Rb2SnBrClI4 (I4mm)

Rb2SnBrClI4 was modelled from Cs2SnBr2I4 (I4/mmm; itself made from Cs2SnI6 by substitution) by replacing 50% of the Br by Cl in an ordered pattern, then replacing Cs by Rb.

r2SCAN: meta-GGA DFT (VASP), gave the structure
PBE0@PBE: hybrid DFT (GPAW), at the r2SCAN geometry
PBEsol: plane-wave DFT (VASP), relaxed for itself
PET-MAD-S 1.6: machine-learned potential, relaxed for itself

Computing times, on virtual CPUs of a shared server
Method | k-points | One run
r2SCAN (VASP) | 4×4×4 | not given
r2SCAN (GPAW) | 4×4×4 | 4.9 min on 8 CPUs
PBEsol (VASP) | 4×4×4 | not given
r2SCAN+D3(BJ) (GPAW) | 4×4×4 | 15 min on 6 CPUs
PBE0@PBE (GPAW) | 2×2×2 | 92 s on 2 CPUs
PET-MAD-S 1.6 | n/a | 1.2 s on 1 CPU
One run is the wall time to compute the 9-atom cell from scratch, at fixed geometry with those k-points, plus any analysis of its bands, orbitals and charges, which differs between methods.

A machine-learned potential finds that this structure, once disturbed, distorts and gains at least 11 meV per atom. Spin-orbit coupling is left out of the properties listed below, though the crystal holds I. The formation energy's elemental references include the Br2 molecule and the I2 molecule.

Band gap (eV): r2SCAN gives 0.76, PBE0@PBE gives 1.97, PBEsol gives 0.23
Formation energy (eV/atom): r2SCAN gives −1.310, PBEsol gives −1.183, PET-MAD-S 1.6 gives −1.322
Volume per atom (Å³): r2SCAN gives 40.54, PBEsol gives 38.62, PET-MAD-S 1.6 gives 39.62
Harmonic-mean electron mass (m_e): r2SCAN gives 0.310
Highest TO phonon at Γ (cm⁻¹): PBEsol gives 263, PET-MAD-S 1.6 gives 269

In r2SCAN the gap is direct; the valence edge is mainly I p; the conduction edge is mainly Sn s and I p.

At 0 K, PBEsol finds it unstable, with imaginary vibration at the zone centre (down to 30i cm⁻¹).

Tetragonal, I4mm (No. 107), with a = 8.224 Å, c = 10.788 Å
Cl 2a (0, 0, 0.2308)
Br 2a (0, 0, 0.7579)
Sn 2a (0, 0, 0.0022)
I 8c (0.247, 0.247, 0.0018)
Rb 4b (0, 1/2, 0.2510)

Sn has 1 Br at 2.64, 1 Cl at 2.47 and 4 I at 2.87 Å.